Relaxed structures: Ga2SeS

Sheets with different numbers of (0001) layers were taken from layered Ga2SeS, stacked as in the bulk. Each sheet stands free in vacuum, and its atoms and in-plane lattice relaxed.

Ga2SeS (P-3m1), relaxed in PBE+D3(BJ) (GPAW):
{"group": "P-3m1", "cell": {"a": 3.693, "c": 15.694}, "sites": [["Ga", "2d", "1/3", "2/3", 0.179], ["Ga", "2d", "1/3", "2/3", 0.3353], ["S", "2d", "1/3", "2/3", 0.5974], ["Se", "2d", "1/3", "2/3", 0.8991]]}

A sheet of Ga2SeS (P-3m1), 1 layer, relaxed in PBE+D3(BJ) (GPAW):
4
Lattice="3.6915 0 0 -1.8458 3.197 0 0 0 17.7352" pbc="T T F"
Se 1.846 1.066 6.494
Ga 0 2.131 7.724
Ga 0 2.131 10.18
S 1.846 1.066 11.243

A sheet of Ga2SeS (P-3m1), 2 layers, relaxed in PBE+D3(BJ) (GPAW):
8
Lattice="3.6925 0 0 -1.8463 3.1978 0 0 0 25.5269" pbc="T T F"
Se 1.846 1.066 6.485
Ga 0 2.132 7.715
Ga 0 2.132 10.17
S 1.846 1.066 11.227
S 0 2.132 14.3
Ga 1.846 1.066 15.357
Ga 1.846 1.066 17.812
Se 0 2.132 19.042

A sheet of Ga2SeS (P-3m1), 3 layers, relaxed in PBE+D3(BJ) (GPAW):
12
Lattice="3.6914 0 0 -1.8457 3.1968 0 0 0 33.4284" pbc="T T F"
Se 1.846 1.066 6.473
Ga 0 2.131 7.703
Ga 0 2.131 10.158
S 1.846 1.066 11.215
S 0 2.131 14.289
Ga 1.846 1.066 15.346
Ga 1.846 1.066 17.8
Se 0 2.131 19.027
Se 1.846 1.066 22.213
Ga 0 2.131 23.441
Ga 0 2.131 25.897
S 1.846 1.066 26.959
